Relaxed structures from a DFT study of interstitial Pt in AlN (P63mc)

They can include metastable forms and reference structures, such as a clean host or a free molecule. Learned potentials proposed many of the starting structures, and made any amorphous part.

A periodic cell (Al32N32Pt, charge +3, net moment 1 μB), relaxed in HSE06:
65
Lattice="7.7677 2.6908 -4.9791 -1.5535 8.0724 -4.9791 7.7677 2.6908 4.9791" pbc="T T T"
N 7.812 9.841 -7.994
N 4.752 9.968 -7.778
Al 3.152 8.992 -7.448
Al 6.245 8.932 -7.299
Al 7.721 4.606 -5.85
Al 12.301 12.537 -5.849
N 7.768 6.38 -5.65
N 10.787 11.61 -5.65
N 4.699 6.272 -5.541
N 3.095 8.97 -5.515
N 9.347 8.955 -5.536
N 6.227 8.96 -5.424
Al 3.155 7.151 -4.991
Al 9.317 7.166 -4.956
Al 10.882 9.876 -4.956
Al 4.651 4.491 -4.933
Al 6.226 7.148 -4.927
Al 4.649 9.82 -4.906
Al 7.813 9.841 -4.934
Pt 7.586 2.797 -4.191
N 1.599 4.505 -3.109
N 10.819 4.482 -3.073
N 3.113 7.127 -3.11
N 9.298 7.135 -3.065
N 12.327 7.234 -3.068
N 7.824 9.834 -3.055
N 10.899 9.907 -3.066
N 13.956 9.917 -3.073
N 4.68 4.474 -3.016
N 6.236 7.138 -3.035
N 4.64 9.812 -2.905
N 7.726 4.356 -2.798
Al 0.017 3.759 -2.582
Al 2.967 8.869 -2.581
Al 6.317 8.918 -2.553
Al 3.112 3.589 -2.471
Al 7.77 6.229 -2.468
Al 4.662 6.274 -2.471
Al 10.849 6.27 -2.452
Al 9.387 8.932 -2.516
Al 12.423 8.997 -2.452
Al 1.62 6.241 -2.441
Al 9.369 3.58 -2.319
Al 6.119 3.643 -2.166
N 13.887 6.334 -0.786
N 1.495 0.845 -0.566
N 3.082 3.577 -0.583
N 10.9 6.25 -0.562
N 4.657 6.306 -0.583
N 9.419 8.914 -0.631
N 6.23 9.047 -0.567
N 7.761 6.289 -0.534
N 9.336 3.581 -0.445
N 6.181 3.607 -0.261
Al 3.074 1.812 0.027
Al 9.367 7.147 -0.011
Al 6.182 7.196 0.027
Al 7.96 9.755 -0.025
Al 4.557 4.545 0.051
Al 7.802 4.519 0.073
Al 10.904 4.489 0.052
N 10.918 4.486 1.944
N 7.804 4.53 2.075
Al 6.12 3.642 2.201
Al 9.418 3.525 2.426

A periodic cell (Al32N32Pt, charge +2), relaxed in HSE06:
65
Lattice="7.7677 2.6908 -4.9791 -1.5535 8.0724 -4.9791 7.7677 2.6908 4.9791" pbc="T T T"
N 4.655 9.866 -8.036
N 7.812 9.853 -8.039
Al 3.123 8.97 -7.447
Al 6.227 9.047 -7.437
N 3.143 8.99 -5.555
N 6.237 9.047 -5.563
N 9.336 9.032 -5.554
N 10.867 11.667 -5.553
N 7.792 6.224 -5.517
N 4.657 6.28 -5.524
Al 7.792 4.223 -5.294
Al 9.41 7.243 -5.188
Al 6.177 7.26 -5.186
Al 4.687 4.492 -4.952
Al 4.669 9.899 -4.976
Al 7.788 9.905 -4.967
Al 0.044 7.16 -4.945
Al 3.143 7.225 -4.939
Al 10.873 9.9 -4.949
Al 12.386 12.569 -4.946
Al 7.783 6.006 -3.674
N 7.793 4.256 -3.35
N 4.717 4.509 -3.054
N 10.88 4.493 -3.055
N 3.171 7.197 -3.05
N 6.32 7.184 -3.149
N 9.25 7.17 -3.144
N 12.395 7.189 -3.068
N 4.669 9.852 -3.088
N 7.791 9.874 -3.083
N 10.867 9.864 -3.055
N 1.654 4.523 -2.882
N 13.928 9.906 -2.887
Al 6.258 3.588 -2.499
Al 9.331 3.583 -2.505
Al 4.711 6.287 -2.458
Al 10.859 6.269 -2.462
Al 3.124 8.982 -2.466
Al 6.236 9.023 -2.482
Al 9.321 8.999 -2.468
Al 3.208 3.571 -2.437
Al 1.608 6.349 -2.447
Al 12.378 8.954 -2.428
Pt 7.779 6.86 -1.644
N 1.677 0.832 -0.637
N 3.173 3.583 -0.553
N 6.257 3.631 -0.578
N 9.316 3.626 -0.586
N 13.904 6.229 -0.643
N 10.884 6.312 -0.556
N 4.677 6.319 -0.549
N 6.2 9.013 -0.542
N 9.384 8.982 -0.54
Al 3.148 1.789 0.028
Al 4.698 4.514 0.022
Al 10.883 4.506 0.003
Al 7.789 4.406 0.141
N 7.789 6.293 0.157
Al 6.061 7.297 0.226
Al 9.51 7.28 0.229
N 10.911 4.506 1.895
N 7.777 4.405 2.062
Al 7.79 6.275 2.335
Al 6.153 3.551 2.477
Al 9.409 3.566 2.481

A periodic cell (Al32N32Pt, charge +1, net moment 1 μB), relaxed in HSE06:
65
Lattice="7.7677 2.6908 -4.9791 -1.5535 8.0724 -4.9791 7.7677 2.6908 4.9791" pbc="T T T"
N 7.809 9.91 -8.037
N 4.757 9.931 -7.86
Al 6.299 8.974 -7.425
Pt 10.846 12.285 -6.58
N 4.766 6.234 -5.608
N 7.79 6.313 -5.553
N 9.354 9.026 -5.556
N 3.118 8.944 -5.508
N 6.281 8.973 -5.549
Al 3.118 6.965 -5.282
Al 4.755 9.95 -5.172
Al 0.004 7.202 -4.954
Al 6.242 7.188 -4.953
Al 9.318 7.224 -4.971
Al 7.795 9.911 -4.961
Al 4.683 4.484 -4.947
Al 7.783 4.543 -4.938
Al 10.883 9.816 -4.832
Al 12.564 12.645 -4.768
N 10.879 11.67 -4.746
Al 3.115 8.759 -3.637
N 3.12 6.986 -3.344
N 10.901 4.517 -3.207
N 4.645 9.881 -3.206
N 1.525 4.514 -3.053
N 4.682 4.494 -3.059
N 7.807 4.527 -3.05
N 6.209 7.2 -3.056
N 9.316 7.178 -3.081
N 12.434 7.19 -3.082
N 7.736 9.893 -3.071
N 13.998 9.901 -3.085
N 10.874 9.792 -2.899
Al 10.881 11.68 -2.671
Al -0.002 3.605 -2.467
Al 9.362 3.624 -2.469
Al 3.096 3.682 -2.461
Al 6.25 3.674 -2.453
Al 1.586 6.311 -2.499
Al 4.651 6.299 -2.506
Al 7.77 6.307 -2.465
Al 10.882 6.315 -2.48
Al 9.253 8.947 -2.491
Al 6.18 8.987 -2.476
Al 12.499 8.953 -2.491
N 1.519 0.909 -0.563
N 3.111 3.684 -0.589
N 6.213 3.671 -0.584
N 4.639 6.329 -0.585
N 7.745 6.305 -0.572
N 9.232 8.945 -0.632
N 6.211 9.014 -0.56
N 9.311 3.64 -0.549
N 10.836 6.344 -0.529
N 14.026 6.309 -0.532
Al 3.037 1.89 -0.194
Al 4.664 4.533 0.011
Al 7.748 4.534 0.031
Al 6.204 7.214 0.001
Al 9.266 7.208 0.037
Al 10.734 4.589 0.216
N 7.734 4.503 1.925
N 10.79 4.553 2.099
Al 6.193 3.596 2.509
Al 9.251 3.591 2.541

A periodic cell (Al32N32Pt), relaxed in HSE06:
65
Lattice="7.7677 2.6908 -4.9791 -1.5535 8.0724 -4.9791 7.7677 2.6908 4.9791" pbc="T T T"
N 4.738 9.738 -8.265
N 7.791 9.855 -8.011
Al 6.227 8.966 -7.451
Al 3.177 9.047 -7.43
N 7.763 6.357 -5.564
N 10.812 11.634 -5.555
N 4.665 6.319 -5.521
N 3.149 8.959 -5.498
N 6.201 8.967 -5.529
N 9.311 8.981 -5.516
Al 7.953 4.559 -5.212
Al 12.459 12.386 -5.189
Al 7.753 9.87 -4.958
Al 0.044 7.151 -4.931
Al 3.11 7.164 -4.919
Al 6.214 7.171 -4.927
Al 9.275 7.212 -4.894
Al 10.831 9.897 -4.895
Al 4.683 9.785 -4.787
Al 6.434 3.523 -3.54
N 7.951 4.524 -3.298
N 4.627 4.481 -3.238
N 7.784 9.847 -3.067
N 1.576 4.489 -3.041
N 10.907 4.47 -3.035
N 3.121 7.13 -3.027
N 6.227 7.113 -3.035
N 9.288 7.185 -3.006
N 10.861 9.908 -3.005
N 13.998 9.852 -3.037
N 4.687 9.736 -2.855
N 12.348 7.229 -2.814
Al 9.337 3.582 -2.477
Al 7.763 6.2 -2.461
Al 0.026 3.639 -2.446
Al 3.117 3.575 -2.44
Al 4.68 6.224 -2.429
Al 10.807 6.247 -2.425
Al 1.571 6.264 -2.434
Al 3.082 8.902 -2.437
Al 6.293 8.891 -2.446
Al 9.335 8.971 -2.43
Al 12.418 9.05 -2.405
Pt 5.535 3.686 -1.539
N 1.676 0.838 -0.593
N 9.302 3.591 -0.56
N 10.827 6.241 -0.561
N 6.323 8.898 -0.585
N 3.032 3.61 -0.46
N 7.773 6.223 -0.539
N 4.616 6.337 -0.48
N 14.048 6.252 -0.482
N 9.349 8.945 -0.539
Al 12.37 7.192 -0.163
Al 10.866 4.477 0.041
Al 9.315 7.161 0.044
Al 3.152 1.798 0.057
Al 6.231 7.141 0.053
Al 7.83 4.493 0.175
N 6.256 3.559 0.299
Al 4.519 4.61 0.302
N 10.909 4.485 1.929
N 7.878 4.519 2.114
Al 6.237 3.564 2.309
Al 9.414 3.544 2.524

A periodic cell (Al32N32Pt, charge -1, net moment 1 μB), relaxed in HSE06:
65
Lattice="7.7677 2.6908 -4.9791 -1.5535 8.0724 -4.9791 7.7677 2.6908 4.9791" pbc="T T T"
N 4.799 9.898 -8.303
N 7.785 9.846 -8.059
Al 6.207 8.956 -7.507
Pt 2.456 8.627 -6.471
N 4.684 6.262 -5.561
N 7.783 6.284 -5.563
N 9.282 8.928 -5.62
N 6.207 8.963 -5.593
N 10.929 11.644 -5.519
Al 10.931 9.709 -5.26
Al 12.6 12.611 -5.236
Al 0.054 7.164 -4.966
Al 6.227 7.176 -5.002
Al 9.32 7.19 -4.959
Al 7.778 9.841 -5.005
Al 7.746 4.513 -4.947
Al 3.16 7.088 -4.806
Al 4.765 9.885 -4.821
N 3.207 9.015 -4.608
Al 10.971 11.653 -3.539
N 10.994 9.693 -3.398
N 1.574 4.442 -3.064
N 4.69 4.428 -3.088
N 7.74 4.497 -3.061
N 6.25 7.157 -3.11
N 9.325 7.226 -3.071
N 12.484 7.154 -3.094
N 7.795 9.843 -3.133
N 14.027 9.843 -3.074
N 10.789 4.544 -2.871
N 3.147 7.043 -2.882
N 4.816 9.913 -2.867
Al 3.152 8.968 -2.691
Al 3.135 3.536 -2.502
Al 6.225 3.513 -2.513
Al 0.041 3.559 -2.478
Al 9.261 3.557 -2.498
Al 1.53 6.213 -2.498
Al 4.76 6.198 -2.498
Al 7.808 6.282 -2.483
Al 10.882 6.368 -2.489
Al 6.329 8.927 -2.486
Al 12.452 8.968 -2.52
Al 9.41 9.084 -2.49
N 6.247 3.527 -0.592
N 9.28 3.531 -0.636
N 3.108 3.599 -0.561
N 4.797 6.196 -0.647
N 7.812 6.232 -0.589
N 10.902 6.349 -0.637
N 13.995 6.347 -0.617
N 6.337 8.898 -0.62
N 1.492 0.908 -0.502
N 9.348 8.896 -0.508
Al 10.804 4.533 -0.271
Al 4.705 4.439 -0.003
Al 7.791 4.454 0.007
Al 6.278 7.135 0.007
Al 9.341 7.13 0.028
Al 12.446 7.164 -0.001
Al 3.051 1.866 0.2
N 10.815 4.593 1.597
N 7.834 4.476 1.899
Al 6.284 3.64 2.503
Al 9.446 3.561 2.479

A periodic cell (Al32N32Pt, charge -2), relaxed in HSE06:
65
Lattice="7.7677 2.6908 -4.9791 -1.5535 8.0724 -4.9791 7.7677 2.6908 4.9791" pbc="T T T"
Pt 6.227 10.166 -8.685
Al 3.063 8.95 -7.33
N 4.649 9.792 -7.159
N 7.805 9.769 -7.166
Al 6.217 8.704 -6.973
N 10.896 11.7 -5.658
N 7.806 6.237 -5.561
N 4.606 6.28 -5.564
Al 12.56 12.622 -5.519
N 2.96 8.909 -5.432
N 9.497 8.909 -5.425
Al 4.571 9.906 -5.162
Al 7.866 9.894 -5.16
N 6.221 8.842 -5.128
Al 7.765 4.351 -4.984
Al 10.951 9.941 -4.951
Al 6.222 6.978 -4.918
Al 3.04 7.146 -4.945
Al 9.341 7.135 -4.939
N 4.564 9.938 -3.186
N 7.847 9.929 -3.182
N 1.584 4.487 -3.062
N 4.685 4.463 -3.081
N 10.797 4.483 -3.077
N 6.198 7.024 -3.12
N 3.098 7.135 -3.057
N 9.309 7.181 -3.06
N 12.33 7.218 -3.122
N 10.91 9.92 -3.064
N 7.774 4.59 -3.003
Al 6.201 8.932 -3.013
N 13.987 9.809 -2.996
Al 3.07 8.971 -2.598
Al 9.347 8.991 -2.584
Al 0.032 3.565 -2.466
Al 3.14 3.579 -2.486
Al 4.674 6.268 -2.456
Al 10.842 6.281 -2.484
Al 12.405 8.962 -2.474
Al 6.233 3.613 -2.386
Al 9.295 3.601 -2.37
Al 7.754 6.341 -2.43
Al 1.624 6.225 -2.338
N 6.207 8.837 -1.169
N 1.579 1.027 -0.848
N 13.911 6.423 -0.827
N 9.289 8.99 -0.658
N 3.132 3.585 -0.594
N 4.7 6.343 -0.565
N 10.861 6.327 -0.593
N 6.208 3.739 -0.493
N 9.341 3.73 -0.483
N 7.762 6.383 -0.545
Al 7.634 9.923 -0.547
Al 3.023 1.793 0
Al 10.945 4.544 -0.018
Al 4.627 4.563 0.001
Al 7.767 4.601 -0.004
Al 9.311 7.237 0.01
Al 12.428 7.175 -0.024
Al 6.224 7.351 -0.011
N 7.77 4.536 1.838
N 10.971 4.523 1.849
Al 6.175 3.672 2.3
Al 9.353 3.662 2.285

A periodic cell (Al32N32Pt, charge -4, net moment 2 μB), relaxed in HSE06:
65
Lattice="7.7677 2.6908 -4.9791 -1.5535 8.0724 -4.9791 7.7677 2.6908 4.9791" pbc="T T T"
N 7.987 9.803 -7.981
Pt 4.662 9.902 -7.946
Al 6.51 8.828 -7.273
N 10.837 11.546 -5.815
N 7.871 6.236 -5.528
N 4.726 6.253 -5.535
N 9.436 8.946 -5.529
N 3.032 8.867 -5.389
N 6.427 8.877 -5.386
Al 4.73 9.855 -5.315
Al 12.285 12.669 -5.274
Al 9.414 7.152 -4.993
Al 4.739 4.355 -4.886
Al 7.759 4.438 -4.909
Al -0.041 7.144 -4.882
Al 3.152 7.082 -4.931
Al 6.294 7.101 -4.914
Al 7.898 9.879 -4.914
Al 10.937 9.942 -4.908
N 4.677 9.886 -3.185
N 10.847 4.525 -3.098
N 3.181 7.168 -3.087
N 9.345 7.191 -3.11
N 12.405 7.224 -3.098
N 1.728 4.414 -3.044
N 7.881 4.631 -3.012
N 6.285 7.206 -3.037
N 10.83 9.738 -3.011
N 7.802 9.834 -3.036
N 14.172 9.751 -3.002
N 4.767 4.798 -2.894
Al 3.097 8.979 -2.668
Al 3.466 3.41 -2.622
Al 6.219 8.996 -2.569
Al 10.882 6.304 -2.497
Al 0.178 3.505 -2.44
Al 9.352 3.557 -2.445
Al 1.739 6.21 -2.44
Al 7.838 6.37 -2.428
Al 4.719 6.471 -2.354
Al 9.302 8.907 -2.428
Al 12.496 9.003 -2.445
Al 6.292 3.959 -2.29
Al 10.616 11.45 -2.289
N 14.088 6.413 -0.835
N 10.809 6.346 -0.673
N 6.247 8.98 -0.69
N 3.203 3.562 -0.609
N 9.401 3.588 -0.556
N 1.526 0.848 -0.469
N 7.796 6.336 -0.541
N 4.714 6.371 -0.469
N 9.311 8.959 -0.541
N 6.291 3.747 -0.41
Al 3.082 1.794 0.014
Al 7.896 4.536 0.048
Al 4.674 4.55 0.013
Al 11.052 4.526 0.093
Al 9.364 7.179 0.052
Al 6.246 7.271 0.097
N 12.458 5.394 0.886
N 7.836 4.468 1.892
N 10.682 4.28 2.085
Al 6.226 3.636 2.311
Al 9.209 3.485 2.625

A periodic cell (Al32N32Pt, charge -3, net moment 1 μB), relaxed in HSE06:
65
Lattice="7.7677 2.6908 -4.9791 -1.5535 8.0724 -4.9791 7.7677 2.6908 4.9791" pbc="T T T"
N 7.971 9.816 -7.992
Pt 4.694 9.877 -7.937
Al 2.815 8.843 -7.256
Al 6.542 8.81 -7.255
N 10.851 11.542 -5.801
N 4.729 6.248 -5.535
N 7.867 6.242 -5.531
N 9.429 8.946 -5.531
N 3.041 8.882 -5.4
N 6.431 8.874 -5.372
Al 4.737 9.852 -5.268
Al 12.3 12.661 -5.3
Al 9.409 7.154 -4.991
Al 4.738 4.341 -4.876
Al 7.772 4.452 -4.937
Al -0.016 7.139 -4.903
Al 3.16 7.09 -4.936
Al 6.291 7.096 -4.906
Al 7.901 9.884 -4.906
Al 10.931 9.923 -4.937
N 4.688 9.88 -3.177
N 1.697 4.431 -3.05
N 10.848 4.528 -3.089
N 3.173 7.18 -3.092
N 9.352 7.188 -3.102
N 12.403 7.221 -3.089
N 7.823 4.538 -3.025
N 6.289 7.186 -3.032
N 7.822 9.841 -3.031
N 10.882 9.836 -3.025
N 14.152 9.76 -3.012
N 4.716 4.799 -2.906
Al 3.101 8.981 -2.657
Al 3.398 3.449 -2.608
Al 6.241 8.983 -2.572
Al 10.888 6.3 -2.481
Al 0.161 3.507 -2.448
Al 9.366 3.556 -2.439
Al 1.729 6.224 -2.448
Al 7.836 6.329 -2.442
Al 4.708 6.474 -2.36
Al 9.337 8.929 -2.442
Al 12.503 8.99 -2.439
Al 6.204 3.949 -2.277
N 14.097 6.402 -0.822
N 10.827 6.335 -0.652
N 6.254 8.976 -0.688
N 3.194 3.567 -0.607
N 9.407 3.588 -0.556
N 7.807 6.318 -0.556
N 9.332 8.959 -0.556
N 1.536 0.85 -0.474
N 4.718 6.361 -0.475
N 6.282 3.733 -0.421
Al 3.084 1.801 0.026
Al 4.668 4.545 0.026
Al 7.894 4.526 0.043
Al 9.367 7.178 0.039
Al 11.063 4.533 0.103
Al 6.264 7.252 0.076
N 12.506 5.366 0.914
N 7.822 4.47 1.888
N 10.656 4.323 2.072
Al 6.226 3.631 2.322
Al 9.201 3.493 2.619

A periodic cell (Al32N32Pt, charge +4), relaxed in DD-RSH-CAM:
65
Lattice="7.7677 2.6908 -4.9791 -1.5535 8.0724 -4.9791 7.7677 2.6908 4.9791" pbc="T T T"
N 4.709 9.855 -8.072
N 7.807 9.84 -8.009
Al 3.158 8.996 -7.464
Al 6.237 8.988 -7.425
N 3.103 8.937 -5.575
N 10.898 11.652 -5.592
N 4.658 6.25 -5.52
N 6.207 9.003 -5.527
N 9.357 8.999 -5.513
N 7.789 6.231 -5.36
Al 7.785 4.284 -5.081
Al 6.161 7.226 -5.085
Al 9.422 7.217 -5.086
Al 3.147 7.176 -4.953
Al 4.618 9.903 -5.026
Al 7.777 9.858 -4.997
Al 10.939 9.893 -5.012
Al 12.398 12.539 -4.975
Al 4.69 4.447 -4.948
Al 0.038 7.207 -4.879
Al 7.791 6.098 -3.386
N 7.794 4.344 -3.172
N 4.699 4.47 -3.062
N 10.84 4.484 -3.061
N 3.13 7.16 -3.073
N 6.253 7.197 -3.055
N 12.393 7.197 -3.054
N 4.537 9.931 -3.143
N 11.023 9.931 -3.12
N 9.313 7.198 -3.049
N 7.779 9.75 -3.024
N 1.608 4.466 -2.908
N 14.016 9.853 -2.911
Al 6.002 9.097 -2.642
Al 9.557 9.092 -2.646
Al 6.238 3.573 -2.487
Al 3.056 8.969 -2.498
Al 3.182 3.543 -2.437
Al 0.042 3.557 -2.429
Al 9.337 3.566 -2.449
Al 4.67 6.232 -2.44
Al 10.897 6.242 -2.419
Al 1.594 6.285 -2.433
Al 12.458 8.948 -2.429
Pt 7.784 7.893 -1.759
N 1.608 0.837 -0.609
N 6.235 3.613 -0.597
N 13.979 6.216 -0.634
N 4.695 6.267 -0.561
N 6.304 8.875 -0.623
N 9.279 8.862 -0.628
N 3.151 3.562 -0.546
N 9.33 3.579 -0.545
N 10.897 6.256 -0.535
N 7.794 6.385 -0.352
Al 3.123 1.778 0.027
Al 4.682 4.477 0.029
Al 7.782 4.484 -0.005
Al 10.902 4.458 0.021
Al 6.151 7.11 0.209
Al 9.441 7.104 0.214
N 7.786 4.473 1.932
N 10.904 4.451 1.914
Al 6.172 3.618 2.465
Al 9.361 3.581 2.501

A periodic cell (Al32N32Pt, charge +3, net moment 1 μB), relaxed in DD-RSH-CAM:
65
Lattice="7.7677 2.6908 -4.9791 -1.5535 8.0724 -4.9791 7.7677 2.6908 4.9791" pbc="T T T"
N 7.808 9.844 -7.996
N 4.756 9.969 -7.773
Al 3.151 8.992 -7.446
Al 6.244 8.932 -7.297
Al 7.722 4.603 -5.855
Al 12.303 12.538 -5.855
N 7.767 6.376 -5.653
N 10.79 11.613 -5.653
N 4.697 6.271 -5.542
N 3.095 8.97 -5.513
N 9.346 8.956 -5.537
N 6.228 8.959 -5.424
Al 3.154 7.149 -4.989
Al 9.315 7.166 -4.958
Al 10.881 9.877 -4.958
Al 4.653 4.49 -4.935
Al 6.226 7.147 -4.929
Al 4.649 9.821 -4.907
Al 7.812 9.841 -4.933
Pt 7.588 2.796 -4.187
N 1.597 4.505 -3.108
N 10.819 4.481 -3.071
N 3.111 7.128 -3.109
N 9.298 7.136 -3.066
N 12.33 7.233 -3.07
N 7.823 9.835 -3.055
N 10.898 9.907 -3.067
N 13.957 9.917 -3.071
N 4.68 4.474 -3.016
N 6.236 7.137 -3.036
N 4.64 9.814 -2.904
N 7.727 4.351 -2.793
Al 0.018 3.759 -2.581
Al 2.968 8.869 -2.581
Al 6.317 8.917 -2.554
Al 3.112 3.59 -2.47
Al 7.77 6.229 -2.467
Al 4.662 6.274 -2.47
Al 10.849 6.271 -2.454
Al 9.385 8.933 -2.514
Al 12.423 8.996 -2.454
Al 1.618 6.242 -2.442
Al 9.369 3.581 -2.318
Al 6.121 3.642 -2.17
N 13.892 6.331 -0.782
N 1.493 0.846 -0.567
N 3.082 3.578 -0.582
N 4.657 6.306 -0.582
N 10.899 6.251 -0.563
N 9.414 8.916 -0.628
N 6.228 9.048 -0.568
N 7.762 6.289 -0.532
N 9.337 3.582 -0.445
N 6.182 3.607 -0.266
Al 3.075 1.813 0.029
Al 9.368 7.149 -0.01
Al 6.181 7.194 0.03
Al 7.956 9.758 -0.028
Al 4.559 4.544 0.052
Al 7.801 4.517 0.072
Al 10.905 4.489 0.05
N 10.919 4.486 1.943
N 7.803 4.529 2.076
Al 6.12 3.642 2.206
Al 9.418 3.525 2.425

A periodic cell (Al32N32Pt, charge +2), relaxed in DD-RSH-CAM:
65
Lattice="7.7677 2.6908 -4.9791 -1.5535 8.0724 -4.9791 7.7677 2.6908 4.9791" pbc="T T T"
N 4.656 9.867 -8.037
N 7.81 9.854 -8.038
Al 3.124 8.971 -7.447
Al 6.226 9.045 -7.436
N 3.143 8.989 -5.555
N 6.236 9.045 -5.562
N 9.337 9.032 -5.555
N 10.867 11.668 -5.553
N 7.793 6.227 -5.509
N 4.656 6.28 -5.526
Al 7.793 4.226 -5.283
Al 9.412 7.244 -5.188
Al 6.175 7.259 -5.186
Al 4.688 4.49 -4.954
Al 4.668 9.898 -4.974
Al 7.787 9.904 -4.966
Al 0.044 7.159 -4.945
Al 3.142 7.223 -4.94
Al 10.873 9.9 -4.95
Al 12.388 12.567 -4.948
Al 7.784 6.012 -3.673
N 7.792 4.267 -3.344
N 4.716 4.507 -3.056
N 10.88 4.493 -3.057
N 3.169 7.196 -3.051
N 6.319 7.184 -3.148
N 9.251 7.171 -3.143
N 12.397 7.188 -3.067
N 4.669 9.853 -3.087
N 7.791 9.874 -3.082
N 10.868 9.865 -3.055
N 1.654 4.524 -2.886
N 13.928 9.906 -2.89
Al 6.257 3.587 -2.5
Al 9.331 3.584 -2.506
Al 4.707 6.285 -2.458
Al 10.862 6.268 -2.462
Al 3.124 8.981 -2.466
Al 6.235 9.025 -2.482
Al 9.323 9.002 -2.469
Al 3.205 3.572 -2.438
Al 1.606 6.347 -2.447
Al 12.379 8.955 -2.429
Pt 7.779 6.867 -1.653
N 1.672 0.831 -0.635
N 3.173 3.584 -0.555
N 6.257 3.63 -0.578
N 9.316 3.625 -0.585
N 13.909 6.229 -0.641
N 10.884 6.311 -0.555
N 4.678 6.318 -0.548
N 6.201 9.007 -0.543
N 9.382 8.978 -0.54
Al 3.147 1.788 0.026
Al 4.699 4.513 0.023
Al 10.883 4.506 0.006
Al 7.789 4.409 0.14
N 7.79 6.292 0.152
Al 6.065 7.291 0.226
Al 9.507 7.276 0.228
N 10.909 4.505 1.898
N 7.777 4.407 2.06
Al 7.79 6.276 2.328
Al 6.156 3.552 2.48
Al 9.406 3.566 2.483

A periodic cell (Al32N32Pt, charge +1, net moment 1 μB), relaxed in DD-RSH-CAM:
65
Lattice="7.7677 2.6908 -4.9791 -1.5535 8.0724 -4.9791 7.7677 2.6908 4.9791" pbc="T T T"
N 7.807 9.908 -8.04
N 4.757 9.932 -7.863
Al 6.297 8.974 -7.425
Pt 10.847 12.286 -6.585
N 4.76 6.234 -5.607
N 7.79 6.312 -5.554
N 6.281 8.973 -5.551
N 9.355 9.025 -5.556
N 3.118 8.947 -5.498
Al 3.118 6.97 -5.27
Al 4.758 9.951 -5.167
Al 0.005 7.201 -4.957
Al 6.24 7.187 -4.955
Al 9.317 7.223 -4.97
Al 7.796 9.909 -4.96
Al 4.683 4.482 -4.947
Al 7.78 4.54 -4.94
Al 10.883 9.819 -4.831
Al 12.562 12.642 -4.766
N 10.88 11.67 -4.747
Al 3.116 8.769 -3.636
N 3.119 6.999 -3.335
N 10.897 4.516 -3.207
N 4.649 9.882 -3.205
N 1.527 4.514 -3.054
N 4.681 4.495 -3.059
N 7.804 4.526 -3.052
N 6.209 7.2 -3.058
N 9.315 7.18 -3.081
N 12.434 7.188 -3.081
N 7.739 9.893 -3.07
N 13.996 9.899 -3.083
N 10.874 9.793 -2.901
Al 10.882 11.68 -2.677
Al -0.001 3.606 -2.468
Al 9.358 3.623 -2.472
Al 3.096 3.679 -2.459
Al 6.248 3.672 -2.451
Al 1.585 6.311 -2.501
Al 4.652 6.3 -2.506
Al 7.769 6.306 -2.467
Al 10.879 6.315 -2.484
Al 9.256 8.948 -2.488
Al 6.182 8.986 -2.478
Al 12.496 8.952 -2.488
N 1.517 0.909 -0.565
N 9.313 3.64 -0.55
N 3.11 3.681 -0.589
N 6.215 3.67 -0.583
N 4.64 6.328 -0.584
N 7.746 6.306 -0.573
N 9.237 8.944 -0.631
N 6.21 9.013 -0.56
N 10.838 6.337 -0.532
N 14.023 6.304 -0.534
Al 3.033 1.89 -0.189
Al 4.663 4.532 0.011
Al 7.75 4.535 0.029
Al 6.204 7.213 0.002
Al 9.27 7.206 0.036
Al 10.738 4.585 0.218
N 7.737 4.504 1.923
N 10.79 4.553 2.097
Al 6.197 3.599 2.505
Al 9.253 3.592 2.541

A periodic cell (Al32N32Pt), relaxed in DD-RSH-CAM:
65
Lattice="7.7677 2.6908 -4.9791 -1.5535 8.0724 -4.9791 7.7677 2.6908 4.9791" pbc="T T T"
N 4.736 9.74 -8.258
N 7.79 9.855 -8.014
Al 6.227 8.966 -7.453
Al 3.174 9.04 -7.434
N 7.765 6.353 -5.563
N 10.816 11.632 -5.554
N 4.665 6.318 -5.523
N 3.15 8.962 -5.5
N 6.203 8.966 -5.528
N 9.311 8.979 -5.517
Al 7.95 4.557 -5.2
Al 12.459 12.387 -5.178
Al 7.755 9.869 -4.956
Al 0.043 7.151 -4.933
Al 3.11 7.167 -4.921
Al 6.215 7.169 -4.93
Al 9.277 7.209 -4.896
Al 10.832 9.894 -4.898
Al 4.685 9.786 -4.787
Al 6.427 3.522 -3.534
N 7.944 4.52 -3.291
N 4.623 4.485 -3.234
N 7.783 9.848 -3.064
N 1.574 4.489 -3.041
N 10.906 4.47 -3.034
N 3.118 7.134 -3.029
N 6.228 7.116 -3.037
N 9.29 7.183 -3.007
N 10.862 9.904 -3.007
N 13.998 9.851 -3.036
N 4.686 9.737 -2.859
N 12.349 7.227 -2.822
Al 9.338 3.581 -2.478
Al 7.763 6.202 -2.463
Al 0.026 3.637 -2.444
Al 3.116 3.577 -2.443
Al 4.678 6.229 -2.433
Al 10.811 6.249 -2.425
Al 1.57 6.265 -2.436
Al 3.084 8.905 -2.436
Al 6.29 8.893 -2.444
Al 9.335 8.969 -2.432
Al 12.418 9.045 -2.406
Pt 5.54 3.703 -1.541
N 1.673 0.842 -0.592
N 9.305 3.591 -0.558
N 10.829 6.243 -0.561
N 6.319 8.898 -0.584
N 3.033 3.608 -0.462
N 7.773 6.223 -0.539
N 4.617 6.334 -0.481
N 14.045 6.253 -0.469
N 9.348 8.945 -0.54
Al 12.368 7.194 -0.154
Al 10.869 4.478 0.041
Al 9.315 7.162 0.044
Al 3.152 1.798 0.057
Al 6.231 7.14 0.053
Al 7.828 4.491 0.174
N 6.26 3.554 0.295
Al 4.525 4.604 0.297
N 10.91 4.486 1.929
N 7.877 4.519 2.11
Al 6.238 3.564 2.298
Al 9.413 3.548 2.526
